Relaxed structures: ScIn6AlN8

One point defect at a time was put into ScIn6AlN8: N vacancy (site 3 of 4); In vacancy (site 1 of 3); In vacancy (site 2 of 3). The perfect cell has 32 atoms. Its lattice was held, and the atoms relaxed.

ScIn6AlN8 (C2/m), relaxed in r2SCAN:
{"group": "C2/m", "cell": {"a": 21.189, "b": 3.232, "c": 5.597, "beta": 95.06}, "sites": [["Al", "2a", 0, 0, 0], ["In", "4i", 0.1211, 0.5, 0.8746], ["In", "4i", 0.1216, 0, 0.3714], ["In", "4i", 0.2497, 0, 0.7502], ["N", "4i", 0.0549, 0.5, 0.1722], ["N", "4i", 0.0564, 0, 0.697], ["N", "4i", 0.185, 0.5, 0.5599], ["N", "4i", 0.1863, 0, 0.064], ["Sc", "2d", 0, 0.5, 0.5]]}

ScIn6AlN8 (C2/m), relaxed in PBEsol:
{"group": "C2/m", "cell": {"a": 21.134, "b": 3.226, "c": 5.588, "beta": 95.07}, "sites": [["Al", "2a", 0, 0, 0], ["In", "4i", 0.1208, 0.5, 0.8743], ["In", "4i", 0.1214, 0, 0.3714], ["In", "4i", 0.2497, 0, 0.7502], ["N", "4i", 0.0545, 0.5, 0.172], ["N", "4i", 0.056, 0, 0.6959], ["N", "4i", 0.1849, 0.5, 0.56], ["N", "4i", 0.1861, 0, 0.0641], ["Sc", "2d", 0, 0.5, 0.5]]}

ScIn6AlN8 (C2/m), relaxed in r2SCAN+rVV10:
{"group": "C2/m", "cell": {"a": 21.135, "b": 3.224, "c": 5.583, "beta": 95.06}, "sites": [["Al", "2a", 0, 0, 0], ["In", "4i", 0.1211, 0.5, 0.8746], ["In", "4i", 0.1215, 0, 0.3714], ["In", "4i", 0.2497, 0, 0.7501], ["N", "4i", 0.0549, 0.5, 0.1722], ["N", "4i", 0.0565, 0, 0.6969], ["N", "4i", 0.185, 0.5, 0.5599], ["N", "4i", 0.1863, 0, 0.064], ["Sc", "2d", 0, 0.5, 0.5]]}

A neutral N vacancy (site 3 of 4) in ScIn6AlN8 (C2/m), 32-atom cell, relaxed in r2SCAN:
31
Lattice="-0.4939 3.2318 5.5756 0.4939 3.2318 -5.5756 -10.5943 -1.6159 -0.0001" pbc="T T T"
In -4.922 3.228 -4.182
In -7.718 1.613 -3.507
N -3.687 1.583 -3.145
N -6.472 3.231 -2.449
In -2.324 3.232 -2.158
N -9.311 1.617 -1.673
In -5.166 1.625 -1.404
In -5.172 4.84 -1.399
N -1.046 1.535 -0.886
N -1.047 4.93 -0.89
In -7.945 0.014 -0.692
In -7.95 3.218 -0.691
N -3.936 0 -0.352
N -3.85 3.233 -0.395
Al -0.008 3.234 0.017
N -6.686 1.621 0.342
N -6.692 4.842 0.34
In -2.627 1.602 0.698
In -2.624 4.861 0.697
N -9.542 -0.026 0.986
N -9.553 3.259 0.98
In -5.413 3.235 1.379
N -1.34 3.232 1.701
In -8.182 1.619 2.069
N -4.187 1.649 2.431
Sc -10.84 0.037 2.84
Sc -10.84 3.192 2.842
N -6.988 3.236 3.131
In -2.917 3.23 3.513
N -9.757 1.615 3.874
Al -11.008 1.613 5.437

A neutral N vacancy (site 3 of 4) in ScIn6AlN8 (C2/m), 32-atom cell, relaxed in PBEsol:
31
Lattice="-0.4931 3.2263 5.5661 0.4931 3.2263 -5.5661 -10.5671 -1.6132 0.0009" pbc="T T T"
In -4.91 3.222 -4.173
In -7.702 1.61 -3.498
N -3.67 1.579 -3.139
N -6.46 3.226 -2.444
In -2.317 3.229 -2.168
N -9.303 1.614 -1.668
In -5.15 1.621 -1.4
In -5.159 4.831 -1.394
N -1.031 1.536 -0.89
N -1.037 4.921 -0.892
In -7.927 0.016 -0.689
In -7.933 3.211 -0.689
N -3.83 3.221 -0.393
N -3.92 -0.003 -0.347
Al -0.014 3.23 0.014
N -6.677 1.619 0.344
N -6.68 4.835 0.338
In -2.618 1.604 0.698
In -2.619 4.844 0.694
N -9.541 -0.045 0.986
N -9.553 3.266 0.978
In -5.401 3.23 1.38
N -1.316 3.229 1.7
In -8.161 1.617 2.067
N -4.176 1.648 2.432
Sc -10.803 0.049 2.84
Sc -10.804 3.177 2.845
N -6.975 3.234 3.126
In -2.904 3.225 3.509
N -9.733 1.612 3.853
Al -10.967 1.612 5.435

A neutral N vacancy (site 3 of 4) in ScIn6AlN8 (C2/m), 32-atom cell, relaxed in r2SCAN+rVV10:
31
Lattice="-0.4927 3.2238 5.5616 0.4927 3.2238 -5.5616 -10.5677 -1.6119 -0.0001" pbc="T T T"
In -4.911 3.22 -4.17
In -7.699 1.61 -3.497
N -3.676 1.58 -3.136
N -6.455 3.222 -2.443
In -2.316 3.222 -2.149
N -9.285 1.614 -1.672
In -5.153 1.62 -1.399
In -5.159 4.827 -1.395
N -1.046 1.537 -0.886
N -1.046 4.914 -0.89
In -7.925 0.013 -0.691
In -7.931 3.211 -0.69
N -3.841 3.223 -0.392
N -3.925 -0.002 -0.35
Al -0.009 3.226 0.016
N -6.67 1.617 0.341
N -6.676 4.831 0.339
In -2.618 1.593 0.701
In -2.619 4.85 0.697
N -9.518 -0.021 0.982
N -9.531 3.252 0.977
In -5.399 3.226 1.375
N -1.338 3.226 1.698
In -8.164 1.615 2.064
N -4.174 1.642 2.427
Sc -10.816 0.035 2.828
Sc -10.814 3.186 2.83
N -6.967 3.227 3.123
In -2.908 3.222 3.504
N -9.731 1.611 3.862
Al -10.983 1.609 5.427

A neutral In vacancy (site 1 of 3) in ScIn6AlN8 (C2/m), 32-atom cell, spin-polarized, relaxed in r2SCAN:
31
Lattice="-0.4939 3.2318 5.5756 0.4939 3.2318 -5.5756 -10.5943 -1.6159 -0.0001" pbc="T T T"
In -4.85 3.226 -4.199
N -0.822 3.252 -3.783
In -7.728 1.639 -3.564
N -3.715 1.643 -3.038
Sc -10.296 3.209 -2.772
Sc 0.198 1.593 -2.747
N -6.403 3.251 -2.476
In -2.364 3.254 -2.052
N -9.125 1.611 -1.813
In -5.251 1.633 -1.419
In -5.117 4.861 -1.381
N -0.996 4.71 -0.987
N -1.054 1.432 -0.898
In -8.002 0.011 -0.716
In -7.993 3.258 -0.72
N -3.999 0.096 -0.422
N -3.963 3.154 -0.413
Al -0.397 6.156 0.135
Al -0.109 3.3 0.192
N -6.681 1.657 0.346
N -6.693 4.867 0.344
In -2.616 1.615 0.72
N -9.589 3.303 0.905
N -9.451 0.208 0.966
In -5.341 3.276 1.373
N -1.288 3.158 1.767
In -8.147 1.653 2.058
N -4.103 1.641 2.45
N -6.924 3.236 3.084
In -2.883 3.256 3.458
N -9.602 1.635 3.746

A neutral In vacancy (site 1 of 3) in ScIn6AlN8 (C2/m), 32-atom cell, spin-polarized, relaxed in PBEsol (doubtful):
31
Lattice="-0.4931 3.2263 5.5661 0.4931 3.2263 -5.5661 -10.5671 -1.6132 0.0009" pbc="T T T"
In -4.825 3.202 -4.182
N -0.762 3.277 -3.844
In -7.698 1.617 -3.529
N -3.725 1.62 -3.022
Sc -10.278 3.22 -2.776
N -6.426 3.251 -2.463
In -2.358 3.236 -2.042
N -9.134 1.603 -1.781
In -5.216 1.617 -1.4
In -5.096 4.84 -1.363
N -0.977 4.795 -1.005
N -1.064 1.6 -0.944
In -7.982 0.001 -0.707
In -7.96 3.23 -0.703
N -3.982 0.085 -0.417
N -3.976 3.143 -0.408
Al -0.168 6.3 0.047
Al -0.145 3.297 0.115
N -6.671 1.622 0.372
N -6.681 4.841 0.357
In -2.599 1.601 0.715
N -9.475 0.092 0.949
N -9.528 3.237 0.932
In -5.313 3.257 1.383
N -1.28 3.171 1.754
In -8.183 1.623 2.067
N -4.083 1.614 2.451
Sc -0.325 4.842 2.741
N -6.933 3.196 3.097
In -2.857 3.231 3.493
N -9.696 1.626 3.861

A neutral In vacancy (site 1 of 3) in ScIn6AlN8 (C2/m), 32-atom cell, spin-polarized, relaxed in r2SCAN+rVV10:
31
Lattice="-0.4927 3.2238 5.5616 0.4927 3.2238 -5.5616 -10.5677 -1.6119 -0.0001" pbc="T T T"
In -4.839 3.207 -4.181
N -0.791 3.265 -3.825
In -7.702 1.623 -3.531
N -3.707 1.62 -3.026
Sc -10.272 3.218 -2.776
N -6.411 3.237 -2.459
In -2.355 3.231 -2.05
N -9.141 1.607 -1.766
In -5.238 1.617 -1.408
In -5.107 4.839 -1.371
N -0.996 4.78 -0.997
N -1.065 1.564 -0.929
In -7.98 0.001 -0.707
In -7.96 3.237 -0.706
N -3.973 0.086 -0.415
N -3.956 3.144 -0.405
Al -0.127 3.278 0.121
Al -0.244 6.243 0.088
N -6.668 4.844 0.349
N -6.667 1.63 0.355
In -2.608 1.606 0.717
N -9.534 3.257 0.922
N -9.451 0.116 0.964
In -5.33 3.253 1.38
N -1.287 3.167 1.744
In -8.162 1.631 2.06
N -4.096 1.616 2.451
Sc -0.309 4.828 2.768
N -6.926 3.216 3.089
In -2.861 3.228 3.479
N -9.645 1.626 3.804

A neutral In vacancy (site 2 of 3) in ScIn6AlN8 (C2/m), 32-atom cell, spin-polarized, relaxed in r2SCAN:
31
Lattice="-0.4939 3.2318 5.5756 0.4939 3.2318 -5.5756 -10.5943 -1.6159 -0.0001" pbc="T T T"
N -0.866 3.232 -3.882
In -7.634 1.641 -3.516
N -3.574 1.525 -3.065
Sc -10.33 0.007 -2.796
N -6.537 3.231 -2.351
In -2.454 3.235 -2.11
N -9.279 1.605 -1.672
In -5.176 1.615 -1.396
N -1.074 4.839 -0.952
N -1.059 1.611 -0.936
In -7.926 0.001 -0.68
In -8.052 3.232 -0.708
N -3.85 0.001 -0.446
N -3.92 3.231 -0.36
Al -10.593 -1.6 0.017
Al -0.031 3.224 -0.008
N -6.744 1.707 0.297
N -6.733 4.757 0.293
In -2.687 1.597 0.703
In -2.675 4.864 0.702
N -9.493 -0.016 0.977
N -9.535 3.249 0.967
In -5.405 3.232 1.395
N -1.327 3.23 1.668
In -8.142 1.593 2.064
N -4.079 1.708 2.506
Sc -10.837 -0.007 2.772
N -6.95 3.234 3.121
In -2.79 3.231 3.513
N -9.762 1.626 3.887
In -5.669 1.618 4.179

A neutral In vacancy (site 2 of 3) in ScIn6AlN8 (C2/m), 32-atom cell, spin-polarized, relaxed in PBEsol (doubtful):
31
Lattice="-0.4931 3.2263 5.5661 0.4931 3.2263 -5.5661 -10.5671 -1.6132 0.0009" pbc="T T T"
N -0.845 3.228 -3.87
In -7.608 1.644 -3.513
N -3.556 1.524 -3.063
N -6.528 3.227 -2.352
In -2.451 3.228 -2.113
N -9.265 1.599 -1.68
In -5.163 1.61 -1.392
N -1.05 1.619 -0.927
N -1.057 4.825 -0.939
In -7.898 0.001 -0.671
In -8.011 3.226 -0.704
N -3.823 0.001 -0.443
N -3.907 3.226 -0.36
Al -10.566 -1.602 0.018
Al -0.03 3.219 -0.004
N -6.738 1.7 0.292
N -6.73 4.751 0.287
In -2.686 1.588 0.706
In -2.675 4.862 0.705
N -9.485 -0.01 0.973
N -9.523 3.241 0.969
In -5.395 3.225 1.39
N -1.314 3.224 1.667
In -8.111 1.583 2.054
N -4.055 1.704 2.501
Sc -10.809 -0.004 2.775
Sc -10.797 3.231 2.778
N -6.933 3.226 3.114
In -2.803 3.226 3.507
N -9.759 1.628 3.88
In -5.655 1.617 4.173

A neutral In vacancy (site 2 of 3) in ScIn6AlN8 (C2/m), 32-atom cell, spin-polarized, relaxed in r2SCAN+rVV10:
31
Lattice="-0.4927 3.2238 5.5616 0.4927 3.2238 -5.5616 -10.5677 -1.6119 -0.0001" pbc="T T T"
N -0.863 3.224 -3.873
In -7.617 1.636 -3.505
N -3.569 1.524 -3.059
Sc -10.305 0.006 -2.788
N -6.516 3.223 -2.348
In -2.445 3.226 -2.104
N -9.252 1.601 -1.671
In -5.163 1.611 -1.394
N -1.058 1.608 -0.935
N -1.071 4.828 -0.95
In -7.903 0.001 -0.677
In -8.028 3.224 -0.707
N -3.844 0.001 -0.443
N -3.908 3.223 -0.359
Al -10.567 -1.597 0.017
Al -0.029 3.215 -0.006
N -6.723 1.7 0.299
N -6.714 4.748 0.294
In -2.683 1.593 0.701
In -2.672 4.852 0.7
N -9.471 -0.013 0.972
N -9.51 3.239 0.964
In -5.392 3.224 1.392
N -1.325 3.222 1.665
In -8.123 1.589 2.059
N -4.072 1.701 2.499
Sc -10.811 -0.006 2.766
N -6.933 3.225 3.113
In -2.784 3.223 3.504
N -9.736 1.622 3.877
In -5.655 1.613 4.167
